Relaxed structures: NbRu2Ir

One point defect at a time was put into NbRu2Ir: Ru vacancy; Ir vacancy; Ru-on-Ir antisite. The perfect cell has 32 atoms. Its lattice was held, and the atoms relaxed.

A neutral Ru vacancy in NbRu2Ir (P4/mmm), 32-atom cell, relaxed in PBEsol (VASP):
{"group": "Immm", "cell": {"a": 7.725, "b": 7.725, "c": 15.417}, "sites": [["Ir", "8m", 0.2468, 0, 0.375], ["Ir", "8m", 0.2485, 0, 0.1252], ["Nb", "8l", 0, 0.2524, 0.3746], ["Nb", "8l", 0, 0.2526, 0.1237], ["Ru", "2a", 0, 0, 0], ["Ru", "2b", 0, 0.5, 0.5], ["Ru", "2c", 0, 0, 0.5], ["Ru", "4i", 0, 0, 0.2492], ["Ru", "4j", 0, 0.5, 0.2488], ["Ru", "8k", 0.25, 0.25, 0.25], ["Ru", "8n", 0.2478, 0.2474, 0.5]]}

A neutral Ir vacancy in NbRu2Ir (P4/mmm), 32-atom cell, relaxed in PBEsol (VASP):
{"group": "I4/mmm", "cell": {"a": 7.725, "c": 15.417}, "sites": [["Ir", "2a", 0, 0, 0], ["Ir", "4c", 0, 0.5, 0], ["Ir", "4d", 0, 0.5, 0.25], ["Ir", "4e", 0, 0, 0.2497], ["Nb", "8f", 0.25, 0.25, 0.25], ["Nb", "8h", 0.2461, 0.2461, 0.5], ["Ru", "16n", 0, 0.2472, 0.3746], ["Ru", "16n", 0, 0.2499, 0.1239]]}

A neutral Ru-on-Ir antisite in NbRu2Ir (P4/mmm), 32-atom cell, relaxed in PBEsol (VASP):
{"group": "I4/mmm", "cell": {"a": 7.725, "c": 15.417}, "sites": [["Ir", "2a", 0, 0, 0], ["Ir", "4c", 0, 0.5, 0], ["Ir", "4d", 0, 0.5, 0.25], ["Ir", "4e", 0, 0, 0.2506], ["Nb", "8f", 0.25, 0.25, 0.25], ["Nb", "8h", 0.2491, 0.2491, 0.5], ["Ru", "2b", 0, 0, 0.5], ["Ru", "16n", 0, 0.2497, 0.3753], ["Ru", "16n", 0, 0.2499, 0.1251]]}
